Relaxed structures: HfZrPdZn

In HfZrPdZn, every Pd atom was replaced by Li, Cu or Au. Each began in the structure of HfZrPdZn, and the atoms and the lattice relaxed within its symmetry.

HfZrPdZn (P4mm), relaxed in r2SCAN (our DFT code):
{"group": "P4mm", "cell": {"a": 3.353, "c": 6.486}, "sites": [["Hf", "1a", 0, 0, 0.9999], ["Pd", "1b", 0.5, 0.5, 0.7751], ["Zn", "1b", 0.5, 0.5, 0.2426], ["Zr", "1a", 0, 0, 0.4965]]}

HfZrPdZn (P4mm), relaxed in PBEsol (our DFT code):
{"group": "P4mm", "cell": {"a": 3.327, "c": 6.416}, "sites": [["Hf", "1a", 0, 0, 0.0011], ["Pd", "1b", 0.5, 0.5, 0.7697], ["Zn", "1b", 0.5, 0.5, 0.2448], ["Zr", "1a", 0, 0, 0.4985]]}

HfZrPdZn (P4mm), relaxed in r2SCAN+SOC (our DFT code):
{"group": "P4mm", "cell": {"a": 3.349, "c": 6.495}, "sites": [["Hf", "1a", 0, 0, 0.9996], ["Pd", "1b", 0.5, 0.5, 0.7763], ["Zn", "1b", 0.5, 0.5, 0.242], ["Zr", "1a", 0, 0, 0.4962]]}

HfZrPdZn (P4mm), relaxed in optB88-vdW (CP2K):
{"group": "P4mm", "cell": {"a": 3.371, "c": 6.531}, "sites": [["Hf", "1a", 0, 0, 0.9985], ["Pd", "1b", 0.5, 0.5, 0.7775], ["Zn", "1b", 0.5, 0.5, 0.2425], ["Zr", "1a", 0, 0, 0.4956]]}

HfZrLiZn (P4mm), relaxed in PBEsol (our DFT code):
{"group": "P4mm", "cell": {"a": 3.279, "c": 6.553}, "sites": [["Hf", "1a", 0, 0, 0.0026], ["Li", "1b", 0.5, 0.5, 0.7581], ["Zn", "1b", 0.5, 0.5, 0.2487], ["Zr", "1a", 0, 0, 0.5047]]}

HfZrLiZn (P4mm), relaxed in r2SCAN+SOC (our DFT code):
{"group": "P4mm", "cell": {"a": 3.3, "c": 6.661}, "sites": [["Hf", "1a", 0, 0, 0.0028], ["Li", "1b", 0.5, 0.5, 0.7595], ["Zn", "1b", 0.5, 0.5, 0.2473], ["Zr", "1a", 0, 0, 0.5045]]}

HfZrLiZn (P4mm), relaxed in optB88-vdW (CP2K):
{"group": "P4mm", "cell": {"a": 3.341, "c": 6.578}, "sites": [["Hf", "1a", 0, 0, 0.0017], ["Li", "1b", 0.5, 0.5, 0.7584], ["Zn", "1b", 0.5, 0.5, 0.2478], ["Zr", "1a", 0, 0, 0.5061]]}

HfZrCuZn (P4mm), relaxed in PBEsol (our DFT code):
{"group": "P4mm", "cell": {"a": 3.178, "c": 6.756}, "sites": [["Cu", "1b", 0.5, 0.5, 0.7663], ["Hf", "1a", 0, 0, 0.9951], ["Zn", "1b", 0.5, 0.5, 0.2464], ["Zr", "1a", 0, 0, 0.5063]]}

HfZrCuZn (P4mm), relaxed in r2SCAN+SOC (our DFT code):
{"group": "P4mm", "cell": {"a": 3.222, "c": 6.739}, "sites": [["Cu", "1b", 0.5, 0.5, 0.7705], ["Hf", "1a", 0, 0, 0.9942], ["Zn", "1b", 0.5, 0.5, 0.2443], ["Zr", "1a", 0, 0, 0.5051]]}

HfZrCuZn (P4mm), relaxed in optB88-vdW (CP2K):
{"group": "P4mm", "cell": {"a": 3.224, "c": 6.861}, "sites": [["Cu", "1b", 0.5, 0.5, 0.7691], ["Hf", "1a", 0, 0, 0.9942], ["Zn", "1b", 0.5, 0.5, 0.2449], ["Zr", "1a", 0, 0, 0.5059]]}

HfZrAuZn (P4mm), relaxed in PBEsol (our DFT code):
{"group": "P4mm", "cell": {"a": 3.304, "c": 6.749}, "sites": [["Au", "1b", 0.5, 0.5, 0.7707], ["Hf", "1a", 0, 0, 0.0082], ["Zn", "1b", 0.5, 0.5, 0.2455], ["Zr", "1a", 0, 0, 0.4897]]}

HfZrAuZn (P4mm), relaxed in r2SCAN+SOC (our DFT code):
{"group": "P4mm", "cell": {"a": 3.376, "c": 6.622}, "sites": [["Au", "1b", 0.5, 0.5, 0.7768], ["Hf", "1a", 0, 0, 0.0048], ["Zn", "1b", 0.5, 0.5, 0.2429], ["Zr", "1a", 0, 0, 0.4896]]}

HfZrAuZn (P4mm), relaxed in optB88-vdW (CP2K):
{"group": "P4mm", "cell": {"a": 3.359, "c": 6.802}, "sites": [["Au", "1b", 0.5, 0.5, 0.7748], ["Hf", "1a", 0, 0, 0.0059], ["Zn", "1b", 0.5, 0.5, 0.2443], ["Zr", "1a", 0, 0, 0.4891]]}

HfZrCuZn (P4mm), held on the lattice of HfZrPdZn, relaxed in r2SCAN (our DFT code):
{"group": "P4mm", "cell": {"a": 3.353, "c": 6.486}, "sites": [["Cu", "1b", 0.5, 0.5, 0.7742], ["Hf", "1a", 0, 0, 0.9934], ["Zn", "1b", 0.5, 0.5, 0.2421], ["Zr", "1a", 0, 0, 0.5044]]}

HfZrCuZn (P4mm), held on the lattice of HfZrPdZn, relaxed in PBEsol (our DFT code):
{"group": "P4mm", "cell": {"a": 3.327, "c": 6.414}, "sites": [["Cu", "1b", 0.5, 0.5, 0.769], ["Hf", "1a", 0, 0, 0.9948], ["Zn", "1b", 0.5, 0.5, 0.2448], ["Zr", "1a", 0, 0, 0.5056]]}

HfZrCuZn (P4mm), held on the lattice of HfZrPdZn, relaxed in r2SCAN+SOC (our DFT code):
{"group": "P4mm", "cell": {"a": 3.349, "c": 6.494}, "sites": [["Cu", "1b", 0.5, 0.5, 0.7754], ["Hf", "1a", 0, 0, 0.993], ["Zn", "1b", 0.5, 0.5, 0.2416], ["Zr", "1a", 0, 0, 0.5041]]}

HfZrCuZn (P4mm), held on the lattice of HfZrPdZn, relaxed in optB88-vdW (CP2K):
{"group": "P4mm", "cell": {"a": 3.371, "c": 6.531}, "sites": [["Cu", "1b", 0.5, 0.5, 0.7723], ["Hf", "1a", 0, 0, 0.9934], ["Zn", "1b", 0.5, 0.5, 0.2437], ["Zr", "1a", 0, 0, 0.5048]]}
